Computed properties of HfZrTi8Mn2 (P-1)

HfZrTi8Mn2 was built from ZrTi4Mn (C2/m) by replacing 50% of the Zr by Hf in an ordered pattern.

Method
Structure relaxed by r2SCAN in our DFT code. Relaxed separately: the hybrid HSE06 (our DFT code) and PBEsol (our DFT code).

Computing times, on virtual CPUs of a shared AMD EPYC server
Method | k-points | One run
r2SCAN (our DFT code) | 6×6×5 | 3.5 min on 1 CPU
PBEsol (our DFT code) | 6×6×5 | 2.4 min on 1 CPU
SCAN+rVV10 (VASP) | 6×6×5 | not given
r2SCAN+rVV10 (our DFT code) | 6×6×5 | 80 s on 2 CPUs
HSE06 (our DFT code) | 6×6×5 | 1.7 min on 8 CPUs
One run is the wall time to compute the 12-atom cell from scratch, at fixed geometry with those k-points, plus any analysis of its bands, orbitals and charges, which differs between methods.

The properties listed below are for a state with no moment on Mn. The formation energy's elemental references include antiferromagnetic fcc Mn. HSE06 tends to make a metal's bands too wide and its moments too large, so a GGA is often nearer to measurement. The density of states is a broadened average over interpolated bands, and can be 20% or more from the value at the Fermi level itself. The k-mesh alone can make changes of about 3% in the density of states, so its trend here is hardly resolved.

Structure
{"space_group": "P-1 (No. 2)", "abc_angstrom": [5.302, 5.485, 7.116], "angles": [99.22, 96.49, 97.54], "sites": [["Ti", "2i", 0.106, 0.539, 0.1772], ["Ti", "2i", 0.6083, 0.0372, 0.6774], ["Ti", "2i", 0.5651, 0.2794, 0.0747], ["Ti", "2i", 0.0669, 0.7832, 0.5779], ["Mn", "2i", 0.2504, 0.2477, 0.7506], ["Hf", "1a", 0, 0, 0], ["Zr", "1h", 0.5, 0.5, 0.5]]}

Properties
Formation energy (eV/atom): r2SCAN gives −0.019, HSE06 gives 0.170, PBEsol gives −0.085
Volume per atom (Å³): r2SCAN gives 16.72, HSE06 gives 16.70, PBEsol gives 16.18
Bulk modulus (GPa): PBEsol gives 130
Density of states within 0.4 eV of E_F (states/eV per atom): r2SCAN gives 0.86, HSE06 gives 0.52, PBEsol gives 1.00
Shear modulus (GPa): PBEsol gives 59
Debye temperature from elasticity (K): PBEsol gives 396

It has no band gap in r2SCAN, and the states at the Fermi level are mainly Ti d. It has none in HSE06 either.

Stability
At 0 K, r2SCAN finds no imaginary vibration at the zone centre.